AgBC4P3N (R3m)

This crystal was built from AgBC4N4 (P-43m) by replacing 75% of the N by P in an ordered pattern.

We optimised the atoms and lattice with plane-wave r2SCAN in our DFT code, keeping the symmetry. We then ran the hybrid HSE06 (our DFT code) on the result. For comparison we relaxed it with PBEsol (our DFT code).

Computing times, on virtual CPUs of a shared AMD EPYC server
Method | k-points | One run
r2SCAN (our DFT code) | 4×4×4 | 40 s on 1 CPU
PBEsol (our DFT code) | 4×4×4 | 19 s on 1 CPU
HSE06 (our DFT code) | 3×3×3 | 54 s on 1 CPU
HSE06+BSE (VASP) | 4×4×4 | not given
One run is the wall time to compute the 10-atom cell from scratch, at fixed geometry with those k-points, plus any analysis of its bands, orbitals and charges, which differs between methods. The time of a method with +BSE in its name includes its semilocal bands and screening, but not the run whose gap it borrows.

The formation energy's elemental references include diamond-cubic C and orthorhombic P.

The crystal is trigonal (R3m). Its primitive cell in JSON:
{"lattice_angstrom": [[6.2871, 0.1782, -0.1782], [0.1782, 6.2871, 0.1782], [-0.1782, 0.1782, 6.2871]], "species": ["B", "C", "C", "C", "C", "P", "P", "P", "N", "Ag"], "fractional": [[0.5043, 0.4957, 0.5043], [0.3604, 0.3562, 0.3604], [0.3604, 0.6396, 0.6438], [0.6438, 0.6396, 0.3604], [0.6597, 0.3403, 0.6597], [0.2188, 0.2217, 0.2188], [0.2188, 0.7812, 0.7783], [0.7783, 0.7812, 0.2188], [0.7718, 0.2282, 0.7718], [0.9839, 0.0161, 0.9839]]}

At 0 K, r2SCAN finds it unstable, with imaginary vibration at the zone centre (down to 40i cm⁻¹). In r2SCAN it is unstable against its elements.

Property | Method and value
Band gap (eV) | r2SCAN gives 3.43, HSE06 gives 4.20, PBEsol gives 3.05
Formation energy (eV/atom) | r2SCAN gives 0.756, PBEsol gives 0.884
Volume per atom (Å³) | r2SCAN gives 24.79, PBEsol gives 24.17
Harmonic-mean electron mass (m_e) | PBEsol gives 1.780

In r2SCAN the gap is nearly direct; the valence edge is mainly C p and P p; the conduction edge is mainly P p and C p. Excitons were added by the Bethe-Salpeter equation (HSE06+BSE, in VASP), on PBEsol bands moved rigidly to the gap of HSE06. In tests, such excitons' binding energies lay up to 35% above those of published calculations. The ions are held still. In a polar crystal their screening weakens the real binding, at times severalfold if it is well under 1 eV. HSE06's gap is often 1 to 3 eV too narrow in a wide-gap crystal, and about 1 eV in a thin film, which puts the excitons too low by as much, and an index up to 15% too high. In HSE06+BSE, the lowest direct exciton's binding energy is 1.69 eV and the lowest bright exciton's energy is 2.80 eV. The binding energy counts from the smallest direct gap, and that exciton is dark or weak.